Trigonal LaAg2InO4 from first principles

LaAg2InO4 was modelled from ScAg2InO4 (P-3m1) by replacing Sc by La.

How was it computed?
We optimised the atoms and lattice with plane-wave r2SCAN in our DFT code, keeping the symmetry. We then ran the hybrid HSE06 (VASP) on the result. For comparison we relaxed it with PBEsol (our DFT code).

Computing times, on virtual CPUs of a shared AMD EPYC server
Method | k-points | One run
r2SCAN (our DFT code) | 10×10×2 | 47 s on 1 CPU
PBEsol (our DFT code) | 10×10×2 | 24 s on 1 CPU
SCAN (VASP) | 10×10×2 | not given
rMS-RPBEl (VASP) | 10×10×2 | not given
DSH (VASP) | 6×6×1 | not given
HSE06 (VASP) | 6×6×1 | not given
One run is the wall time to compute the 8-atom cell from scratch, at fixed geometry with those k-points, plus any analysis of its bands, orbitals and charges, which differs between methods. One run of DSH (VASP) leaves out the run for its permittivity.

Where are the atoms?
{"space_group": "P-3m1 (No. 164)", "abc_angstrom": [3.567, 3.567, 12.496], "angles": [90, 90, 120], "sites": [["O", "2d", 0.3333, 0.6667, 0.0948], ["O", "2d", 0.3333, 0.6667, 0.4246], ["La", "1a", 0, 0, 0], ["Ag", "2d", 0.3333, 0.6667, 0.2588], ["In", "1b", 0, 0, 0.5]]}

La has 6 O at 2.38 Å; In has 6 O at 2.26 Å.

What does the calculation predict?
Property | r2SCAN | HSE06 | PBEsol
Band gap (eV) | 0.91 | 1.78 | 0.48
Formation energy (eV/atom) | −1.699 | n/a | −1.541
Volume per atom (Å³) | 17.21 | n/a | 16.96
Bulk modulus (GPa) | n/a | n/a | 105
Harmonic-mean electron mass (m_e) | 0.390 | n/a | 0.366
Shear modulus (GPa) | n/a | n/a | 21

In r2SCAN the gap is indirect; the valence edge is mainly Ag d and O p; the conduction edge is mainly In s and O s. The hybrid DSH in the program VASP disagrees on the band gap, giving 2.57 eV.

What is known of its stability?
At 0 K, PBEsol finds it unstable, with imaginary vibration at the zone centre (down to 55i cm⁻¹), though PBEsol in the program VASP finds no imaginary vibration at the zone centre.